Relaxed structures: Ba2Mg4InGa3

In Ba2Mg4InGa3, one In atom in 4 was replaced by Zn, Ge or Tl. All runs used one cell of 40 atoms, in which the atoms and the lattice relaxed.

Zn substituting for In in Ba2Mg4InGa3 (P-4m2), 1 in 4, relaxed in r2SCAN:
{"group": "I-4m2", "cell": {"a": 9.603, "c": 23.235}, "sites": [["Ba", "8i", 0, 0.2469, 0.8755], ["Ba", "8i", 0, 0.2494, 0.3765], ["Ga", "8h", 0.2487, 0.2513, 0.75], ["Ga", "8i", 0, 0.2501, 0.5628], ["Ga", "8i", 0, 0.2514, 0.0652], ["In", "2d", 0, 0.5, 0.75], ["In", "4e", 0, 0, 0.2499], ["Mg", "2a", 0, 0, 0], ["Mg", "2b", 0, 0, 0.5], ["Mg", "4f", 0, 0.5, 0.0003], ["Mg", "8g", 0.2488, 0.2488, 0], ["Mg", "8i", 0, 0.2504, 0.6811], ["Mg", "8i", 0, 0.2588, 0.1856], ["Zn", "2c", 0, 0.5, 0.25]]}

Zn substituting for In in Ba2Mg4InGa3 (P-4m2), 1 in 4, relaxed in PBEsol:
{"group": "I-4m2", "cell": {"a": 9.477, "c": 23.143}, "sites": [["Ba", "8i", 0, 0.2467, 0.8756], ["Ba", "8i", 0, 0.2491, 0.3766], ["Ga", "8h", 0.2488, 0.2512, 0.75], ["Ga", "8i", 0, 0.2501, 0.5634], ["Ga", "8i", 0, 0.2513, 0.0658], ["In", "2d", 0, 0.5, 0.75], ["In", "4e", 0, 0, 0.2497], ["Mg", "2a", 0, 0, 0], ["Mg", "2b", 0, 0, 0.5], ["Mg", "4f", 0, 0.5, 0.0003], ["Mg", "8g", 0.2487, 0.2487, 0], ["Mg", "8i", 0, 0.2504, 0.6806], ["Mg", "8i", 0, 0.2596, 0.1848], ["Zn", "2c", 0, 0.5, 0.25]]}

Ge substituting for In in Ba2Mg4InGa3 (P-4m2), 1 in 4, relaxed in r2SCAN:
{"group": "I-4m2", "cell": {"a": 9.577, "c": 23.298}, "sites": [["Ba", "8i", 0, 0.2452, 0.8762], ["Ba", "8i", 0, 0.254, 0.3743], ["Ga", "8h", 0.2386, 0.2614, 0.75], ["Ga", "8i", 0, 0.2495, 0.0668], ["Ga", "8i", 0, 0.2512, 0.5618], ["Ge", "2c", 0, 0.5, 0.25], ["In", "2d", 0, 0.5, 0.75], ["In", "4e", 0, 0, 0.2511], ["Mg", "2a", 0, 0, 0], ["Mg", "2b", 0, 0, 0.5], ["Mg", "4f", 0, 0.5, 0.0013], ["Mg", "8g", 0.2483, 0.2483, 0], ["Mg", "8i", 0, 0.2507, 0.6784], ["Mg", "8i", 0, 0.2603, 0.1877]]}

Ge substituting for In in Ba2Mg4InGa3 (P-4m2), 1 in 4, relaxed in PBEsol:
{"group": "I-4m2", "cell": {"a": 9.464, "c": 23.155}, "sites": [["Ba", "8i", 0, 0.246, 0.8762], ["Ba", "8i", 0, 0.2536, 0.3745], ["Ga", "8h", 0.2407, 0.2593, 0.75], ["Ga", "8i", 0, 0.2492, 0.0671], ["Ga", "8i", 0, 0.251, 0.5624], ["Ge", "2c", 0, 0.5, 0.25], ["In", "2d", 0, 0.5, 0.75], ["In", "4e", 0, 0, 0.2508], ["Mg", "2a", 0, 0, 0], ["Mg", "2b", 0, 0, 0.5], ["Mg", "4f", 0, 0.5, 0.0014], ["Mg", "8g", 0.2482, 0.2482, 0], ["Mg", "8i", 0, 0.2507, 0.6783], ["Mg", "8i", 0, 0.2597, 0.1863]]}

Tl substituting for In in Ba2Mg4InGa3 (P-4m2), 1 in 4, relaxed in r2SCAN:
{"group": "I-4m2", "cell": {"a": 9.595, "c": 23.441}, "sites": [["Ba", "8i", 0, 0.2495, 0.8771], ["Ba", "8i", 0, 0.2501, 0.377], ["Ga", "8h", 0.2467, 0.2533, 0.75], ["Ga", "8i", 0, 0.2501, 0.0639], ["Ga", "8i", 0, 0.2502, 0.563], ["In", "2d", 0, 0.5, 0.75], ["In", "4e", 0, 0, 0.2506], ["Mg", "2a", 0, 0, 0], ["Mg", "2b", 0, 0, 0.5], ["Mg", "4f", 0, 0.5, 0.0003], ["Mg", "8g", 0.2497, 0.2497, 0], ["Mg", "8i", 0, 0.2499, 0.1819], ["Mg", "8i", 0, 0.2503, 0.6803], ["Tl", "2c", 0, 0.5, 0.25]]}

Tl substituting for In in Ba2Mg4InGa3 (P-4m2), 1 in 4, relaxed in PBEsol:
{"group": "I-4m2", "cell": {"a": 9.467, "c": 23.374}, "sites": [["Ba", "8i", 0, 0.2496, 0.8773], ["Ba", "8i", 0, 0.2501, 0.3773], ["Ga", "8h", 0.2469, 0.2531, 0.75], ["Ga", "8i", 0, 0.25, 0.0645], ["Ga", "8i", 0, 0.2502, 0.5636], ["In", "2d", 0, 0.5, 0.75], ["In", "4e", 0, 0, 0.2507], ["Mg", "2a", 0, 0, 0], ["Mg", "2b", 0, 0, 0.5], ["Mg", "4f", 0, 0.5, 0.0003], ["Mg", "8g", 0.2496, 0.2496, 0], ["Mg", "8i", 0, 0.2497, 0.1812], ["Mg", "8i", 0, 0.2503, 0.6797], ["Tl", "2c", 0, 0.5, 0.25]]}
